Relaxed structures: Mo3ReS4Se4

In Mo3ReS4Se4, every Mo atom was replaced by Ti, V or W. Each began in the structure of Mo3ReS4Se4, and the atoms and the lattice relaxed within its symmetry.

Ti3ReS4Se4 (P-6m2), held on the lattice of Mo3ReS4Se4, spin-polarized, relaxed in PBE+D3(BJ) (GPAW):
{"group": "P-6m2", "cell": {"a": 3.229, "c": 24.555}, "sites": [["Re", "1f", "2/3", "1/3", 0.5], ["S", "2h", "1/3", "2/3", 0.4389], ["S", "2i", "2/3", "1/3", 0.1911], ["Se", "2h", "1/3", "2/3", 0.069], ["Se", "2i", "2/3", "1/3", 0.3213], ["Ti", "1e", "2/3", "1/3", 0], ["Ti", "2h", "1/3", "2/3", 0.2508]]}
